Relaxed structures: SnGe

In SnGe, a fraction x of the Ge atoms was replaced by Si. Every composition used one cell of 8 atoms with 4 of these sites, and the atoms and the lattice relaxed.

SnGe (P63/mmc), relaxed in r2SCAN (VASP):
{"group": "P6_3/mmc", "cell": {"a": 4.327, "c": 14.194}, "sites": [["Ge", "4e", 0, 0, 0.0866], ["Sn", "4f", "1/3", "2/3", 0.1494]]}

SnGe (P63/mmc), relaxed in PBEsol (VASP):
{"group": "P6_3/mmc", "cell": {"a": 4.318, "c": 14.132}, "sites": [["Ge", "4e", 0, 0, 0.0868], ["Sn", "4f", "1/3", "2/3", 0.1494]]}

Sn4SiGe3 (P3m1), relaxed in r2SCAN (VASP):
{"group": "P3m1", "cell": {"a": 4.305, "c": 14.114}, "sites": [["Ge", "1a", 0, 0, 0.0874], ["Ge", "1a", 0, 0, 0.5835], ["Ge", "1a", 0, 0, 0.9135], ["Si", "1a", 0, 0, 0.4136], ["Sn", "1b", "1/3", "2/3", 0.1512], ["Sn", "1b", "1/3", "2/3", 0.3535], ["Sn", "1c", "2/3", "1/3", 0.6476], ["Sn", "1c", "2/3", "1/3", 0.8497]]}

Sn4SiGe3 (P3m1), relaxed in PBEsol (VASP):
{"group": "P3m1", "cell": {"a": 4.295, "c": 14.056}, "sites": [["Ge", "1a", 0, 0, 0.0876], ["Ge", "1a", 0, 0, 0.5836], ["Ge", "1a", 0, 0, 0.9133], ["Si", "1a", 0, 0, 0.4132], ["Sn", "1b", "1/3", "2/3", 0.1514], ["Sn", "1b", "1/3", "2/3", 0.3536], ["Sn", "1c", "2/3", "1/3", 0.6476], ["Sn", "1c", "2/3", "1/3", 0.8496]]}

Sn2SiGe (P63mc), relaxed in PBEsol (VASP):
{"group": "P6_3mc", "cell": {"a": 4.273, "c": 13.976}, "sites": [["Ge", "2a", 0, 0, 0.0845], ["Si", "2a", 0, 0, 0.4133], ["Sn", "2b", "1/3", "2/3", 0.1496], ["Sn", "2b", "1/3", "2/3", 0.3526]]}

Sn4Si3Ge (P3m1), relaxed in PBEsol (VASP):
{"group": "P3m1", "cell": {"a": 4.253, "c": 13.895}, "sites": [["Ge", "1a", 0, 0, 0.9155], ["Si", "1a", 0, 0, 0.0877], ["Si", "1a", 0, 0, 0.4153], ["Si", "1a", 0, 0, 0.5838], ["Sn", "1b", "1/3", "2/3", 0.1492], ["Sn", "1b", "1/3", "2/3", 0.3534], ["Sn", "1c", "2/3", "1/3", 0.6456], ["Sn", "1c", "2/3", "1/3", 0.8495]]}

SnSi (P63/mmc), relaxed in r2SCAN (VASP):
{"group": "P6_3/mmc", "cell": {"a": 4.247, "c": 13.872}, "sites": [["Si", "4e", 0, 0, 0.0844], ["Sn", "4f", "1/3", "2/3", 0.1474]]}
